Crystal record: CdZn2Te3 (Imm2)

CdZn2Te3 was built from MnZn2Te3 (Imm2; itself made from ZnTe by substitution) by replacing Mn by Cd.

We optimised the atoms and lattice with plane-wave PBE in VASP, keeping the symmetry. We then ran LDA (GPAW) on the result. For comparison we relaxed it with the machine-learned potential MACE-MPA-0.

Computing times, on virtual CPUs of a shared server
Method | k-points | One run
PBE (VASP) | 8×8×8 | not given
LDA (GPAW) | 8×8×8 | 7.1 min on 2 CPUs
MACE-MPA-0 | n/a | under 1 s on 1 CPU
One run is the wall time to compute the 6-atom cell from scratch, at fixed geometry with those k-points, plus any analysis of its bands, orbitals and charges, which differs between methods.

Spin-orbit coupling is left out of the properties listed below, though the crystal holds Te.

The crystal is orthorhombic (Imm2). Its primitive cell in fractional coordinates:
a, b, c = 4.461, 6.347, 7.749 Å; α, β, γ = 65.82°, 106.73°, 90°
Cd 0 0.502 0
Zn 0.3308 0.1691 0.6617
Zn 0.6692 0.8308 0.3383
Te 0.5 0.2241 0
Te 0.8257 0.9363 0.6514
Te 0.1743 0.5877 0.3486

Zn has 4 Te at 2.68 to 2.69 Å; Cd has 4 Te at 2.84 to 2.86 Å.

Property | PBE | MACE-MPA-0 | LDA
Band gap (eV) | 0.82 | n/a | 0.59
Formation energy (eV/atom) | −0.457 | −0.490 | n/a
Volume per atom (Å³) | 31.65 | 31.99 | n/a
Bulk modulus (GPa) | n/a | 42 | n/a

In PBE the gap is direct; the valence edge is mainly Te p; the conduction edge is mainly Te s and Zn s.

A sample of this composition has been made, with a cell that fits F-43m (Kosyak et al., 2016).

At 0 K, MACE-MPA-0 finds no imaginary vibration in a supercell of 24 atoms.